Relaxed structures: WS2

In WS2, every S atom was replaced by O, Se or Te. Each began in the structure of WS2, and the atoms and the lattice relaxed within its symmetry.

WS2 (R3m), relaxed in rVV10:
{"group": "R3m", "cell": {"a": 3.216, "c": 18.656}, "sites": [["S", "3a", 0, 0, 0.5811], ["S", "3a", 0, 0, 0.7509], ["W", "3a", 0, 0, 0.9993]]}

WO2 (R3m), relaxed in rVV10:
{"group": "R3m", "cell": {"a": 2.859, "c": 14.875}, "sites": [["O", "3a", 0, 0, 0.5824], ["O", "3a", 0, 0, 0.7496], ["W", "3a", 0, 0, 0.9993]]}

WSe2 (R3m), relaxed in rVV10:
{"group": "R3m", "cell": {"a": 3.355, "c": 19.74}, "sites": [["Se", "3a", 0, 0, 0.2482], ["Se", "3a", 0, 0, 0.4199], ["W", "3a", 0, 0, 0.0006]]}

WTe2 (R3m), relaxed in rVV10:
{"group": "R3m", "cell": {"a": 3.602, "c": 21.436}, "sites": [["Te", "3a", 0, 0, 0.2488], ["Te", "3a", 0, 0, 0.4193], ["W", "3a", 0, 0, 0.0006]]}

WSe2 (R3m), held on the lattice of WS2, relaxed in rVV10:
{"group": "R3m", "cell": {"a": 3.216, "c": 18.657}, "sites": [["Se", "3a", 0, 0, 0.5736], ["Se", "3a", 0, 0, 0.7583], ["W", "3a", 0, 0, 0.9994]]}
